Orthorhombic CdMnSSe from first principles

This crystal was derived from CdZnSSe (Pmm2; itself made from CdS by substitution) by replacing Zn by Mn.

The geometry is from PBEsol (VASP, 500 eV cutoff) under symmetry constraints. Single-point runs followed with the hybrid HSE06 (VASP). Values from the machine-learned potential SevenNet-l3i5 follow a separate relaxation.

Computing times, on virtual CPUs of a shared Intel Xeon server
Method | k-points | One run
PBEsol (VASP) | 9×9×3 | not given
r2SCAN (GPAW) | 9×9×3 | 7.6 min on 8 CPUs
TM (VASP) | 9×9×3 | not given
PBE0 (VASP) | 5×5×2 | not given
HSE06 (VASP) | 5×5×2 | not given
SevenNet-l3i5 | n/a | under 1 s on 1 CPU
PBEsol+DMFT (w2dynamics) | 8×8×4 | not given
One run is the wall time to compute the 8-atom cell from scratch, at fixed geometry with those k-points, plus any analysis of its bands, orbitals and charges, which differs between methods. DMFT's k-points and times are for primitive cells, which can have fewer atoms, and one run covers its bands and all the iterations of its loop.

The formation energy's elemental references include antiferromagnetic fcc Mn and the S8 molecule. The spins were started parallel, and another order may lie lower.

The crystal is orthorhombic (Pmm2). Its primitive cell in JSON:
{"lattice_angstrom": [[4.1415, 0.0, 0.0], [0.0, 4.1387, 0.0], [0.0, 0.0, 11.4548]], "species": ["S", "S", "Mn", "Mn", "Se", "Se", "Cd", "Cd"], "fractional": [[0.5, 0.0, 0.3679], [0.0, 0.5, 0.1507], [0.5, 0.5, 0.2575], [0.0, 0.0, 0.4764], [0.0, 0.5, 0.6008], [0.5, 0.0, 0.8824], [0.0, 0.0, 0.0223], [0.5, 0.5, 0.742]]}

Band gap (eV): PBEsol gives 0.00, HSE06 gives 1.63
Formation energy (eV/atom): PBEsol gives −0.447, SevenNet-l3i5 gives −0.554
Spin moment per atom (μB): PBEsol gives 1.25, HSE06 gives 1.25
Volume per atom (Å³): PBEsol gives 24.54, SevenNet-l3i5 gives 26.02
Bulk modulus (GPa): PBEsol gives 56, SevenNet-l3i5 gives 48

It has no band gap in PBEsol. PBE0 typically makes a semiconductor's gap 0.5 eV too wide. The hybrid PBE0 in the program VASP disagrees on the band gap, giving 2.23 eV. Dynamical mean-field theory (PBEsol+DMFT in w2dynamics; U = 6 eV and J = 0.76 eV on Mn d; a static U of 3 eV on S p and 3 eV on Se p) describes the paramagnet at 600 K. Such results depend on U and J, and a gap is typically 0.6 eV off. The paramagnet is an insulator, whose gap is set by a wide band with few states. It has a gap of about 1.5 eV and unscreened d moments of up to 4.8 μB.

At 0 K, PBEsol finds no imaginary vibration at the zone centre.